Relaxed structures: LuAlB4

In LuAlB4, a fraction x of the Al atoms was replaced by Ga. Every composition used one cell of 12 atoms with 2 of these sites, and the atoms and the lattice relaxed.

LuAlB4 (Cmmm), relaxed in r2SCAN:
{"group": "Cmmm", "cell": {"a": 7.264, "b": 9.248, "c": 3.489}, "sites": [["Al", "4g", 0.1803, 0.5, 0], ["B", "4h", 0.1207, 0, 0.5], ["B", "4j", 0, 0.4069, 0.5], ["B", "8q", 0.2229, 0.34, 0.5], ["Lu", "4i", 0, 0.1997, 0]]}

LuAlB4 (Cmmm), relaxed in PBEsol:
{"group": "Cmmm", "cell": {"a": 7.241, "b": 9.214, "c": 3.461}, "sites": [["Al", "4g", 0.1808, 0.5, 0], ["B", "4h", 0.1205, 0, 0.5], ["B", "4j", 0, 0.4065, 0.5], ["B", "8q", 0.2235, 0.3402, 0.5], ["Lu", "4i", 0, 0.1997, 0]]}

Lu2AlGaB8 (Amm2), relaxed in PBEsol:
{"group": "Amm2", "cell": {"a": 3.52, "b": 9.21, "c": 7.238}, "sites": [["Al", "2a", 0, 0, 0.3194], ["B", "2b", 0.5, 0, 0.1201], ["B", "2b", 0.5, 0, 0.8808], ["B", "4e", 0.5, 0.0933, 0.4983], ["B", "4e", 0.5, 0.1593, 0.2763], ["B", "4e", 0.5, 0.161, 0.7223], ["Ga", "2a", 0, 0, 0.6863], ["Lu", "4d", 0, 0.1999, 0.9997]]}

LuGaB4 (Cmmm), relaxed in PBEsol:
{"group": "Cmmm", "cell": {"a": 7.242, "b": 9.205, "c": 3.579}, "sites": [["B", "4h", 0.1187, 0, 0.5], ["B", "4j", 0, 0.407, 0.5], ["B", "8q", 0.2226, 0.3396, 0.5], ["Ga", "4g", 0.1868, 0.5, 0], ["Lu", "4i", 0, 0.2007, 0]]}
